Crystal record: TiRhSb (F-43m)

This crystal was built from TiCoSb (F-43m) by replacing Co by Rh.

We optimised the atoms and lattice with plane-wave PBEsol in VASP, keeping the symmetry. We then ran the hybrid HSE06 (VASP) on the result. For comparison we relaxed it with the machine-learned potential PET-OMAD-S.

Computing times, on virtual CPUs of a shared Intel Xeon server
Method | k-points | One run
PBEsol (VASP) | 12×12×12 | 26 s on 1 CPU
r2SCAN (VASP) | 12×12×12 | 3.8 min on 1 CPU
HSE06 (VASP) | 7×7×7 | 5 min on 12 CPUs
PET-OMAD-S | n/a | under 1 s on 1 CPU
One run is the wall time to compute the 3-atom cell from scratch, at fixed geometry with those k-points, plus any analysis of its bands, orbitals and charges, which differs between methods.

The thermal expansion is from quasi-harmonic theory to first order, for the perfect crystal. Against 85 measured crystals, PBEsol's mean coefficient was typically 8% off in insulators and 12% in metals, mostly too low, and one time in ten a quarter off or more. The phonons were computed in supercells, with k-meshes of their own. The learned potential's expansion is only a rough guide: typically 10% off PBEsol's, and at times a third or more. The heat capacity is that of harmonic phonons and any free electrons at the static lattice, with the work of expansion. Against 97 measured crystals, PBEsol's heat capacity was typically 1.5% off, and one time in ten 5% or more.

Property | PBEsol | HSE06 | PET-OMAD-S
Band gap (eV) | 0.75 | 1.53 | n/a
Formation energy (eV/atom) | −0.846 | n/a | n/a
Volume per atom (Å³) | 18.61 | n/a | 18.60
Mean linear thermal expansion coefficient at 300 K (10⁻⁶/K) | 7.10 | n/a | 8.81
Heat capacity at constant pressure at 300 K (J/(K·mol of atoms)) | 23.4 | n/a | 23.6

In PBEsol the gap is indirect; the valence edge is mainly Ti d; the conduction edge is mainly Ti d.

At 0 K, PBEsol finds no imaginary vibration at the zone centre.

The crystal is cubic, F-43m (No. 216), with a = 6.067 Å. Its sites are Ti 4a (0, 0, 0); Rh 4c (1/4, 1/4, 1/4); Sb 4b (0, 0, 1/2).